Relaxed structures: MoSn3S8

In MoSn3S8, every S atom was replaced by Se or Te. Each began in the structure of MoSn3S8, and the atoms and the lattice relaxed within its symmetry.

MoSn3S8 (P3m1), unstable to distortion according to a learned potential, relaxed in r2SCAN+rVV10 (VASP):
{"group": "P3m1", "cell": {"a": 3.569, "c": 23.765}, "sites": [["Mo", "1a", 0, 0, 0.0637], ["S", "1a", 0, 0, 0.3699], ["S", "1a", 0, 0, 0.8802], ["S", "1b", "1/3", "2/3", 0.0056], ["S", "1b", "1/3", "2/3", 0.2439], ["S", "1b", "1/3", "2/3", 0.4991], ["S", "1b", "1/3", "2/3", 0.7543], ["S", "1c", "2/3", "1/3", 0.1217], ["S", "1c", "2/3", "1/3", 0.6251], ["Sn", "1a", 0, 0, 0.5622], ["Sn", "1c", "2/3", "1/3", 0.3069], ["Sn", "1c", "2/3", "1/3", 0.8173]]}

MoSn3Te8 (P3m1), spin-polarized, unstable to distortion according to a learned potential, relaxed in r2SCAN+rVV10 (VASP) (doubtful):
{"group": "P3m1", "cell": {"a": 4.033, "c": 26.208}, "sites": [["Mo", "1a", 0, 0, 0.0657], ["Sn", "1a", 0, 0, 0.5617], ["Sn", "1c", "2/3", "1/3", 0.3067], ["Sn", "1c", "2/3", "1/3", 0.8166], ["Te", "1a", 0, 0, 0.3742], ["Te", "1a", 0, 0, 0.8845], ["Te", "1b", "1/3", "2/3", 0.0056], ["Te", "1b", "1/3", "2/3", 0.2382], ["Te", "1b", "1/3", "2/3", 0.4933], ["Te", "1b", "1/3", "2/3", 0.7483], ["Te", "1c", "2/3", "1/3", 0.1256], ["Te", "1c", "2/3", "1/3", 0.6297]]}

MoSn3Se8 (P3m1), held on the lattice of MoSn3S8, relaxed in rev-vdW-DF2 (VASP):
{"group": "P3m1", "cell": {"a": 3.582, "c": 23.514}, "sites": [["Mo", "1a", 0, 0, 0.0644], ["Se", "1a", 0, 0, 0.3796], ["Se", "1a", 0, 0, 0.8869], ["Se", "1b", "1/3", "2/3", 0.2369], ["Se", "1b", "1/3", "2/3", 0.4903], ["Se", "1b", "1/3", "2/3", 0.7442], ["Se", "1b", "1/3", "2/3", 0.9985], ["Se", "1c", "2/3", "1/3", 0.1299], ["Se", "1c", "2/3", "1/3", 0.6331], ["Sn", "1a", 0, 0, 0.5619], ["Sn", "1c", "2/3", "1/3", 0.3085], ["Sn", "1c", "2/3", "1/3", 0.8157]]}

MoSn3Se8 (P3m1), held on the lattice of MoSn3S8, relaxed in r2SCAN+rVV10 (VASP):
{"group": "P3m1", "cell": {"a": 3.57, "c": 23.772}, "sites": [["Mo", "1a", 0, 0, 0.064], ["Se", "1a", 0, 0, 0.3775], ["Se", "1a", 0, 0, 0.885], ["Se", "1b", "1/3", "2/3", 0.2391], ["Se", "1b", "1/3", "2/3", 0.4928], ["Se", "1b", "1/3", "2/3", 0.7466], ["Se", "1b", "1/3", "2/3", 0.9993], ["Se", "1c", "2/3", "1/3", 0.1282], ["Se", "1c", "2/3", "1/3", 0.6312], ["Sn", "1a", 0, 0, 0.5621], ["Sn", "1c", "2/3", "1/3", 0.3085], ["Sn", "1c", "2/3", "1/3", 0.8159]]}
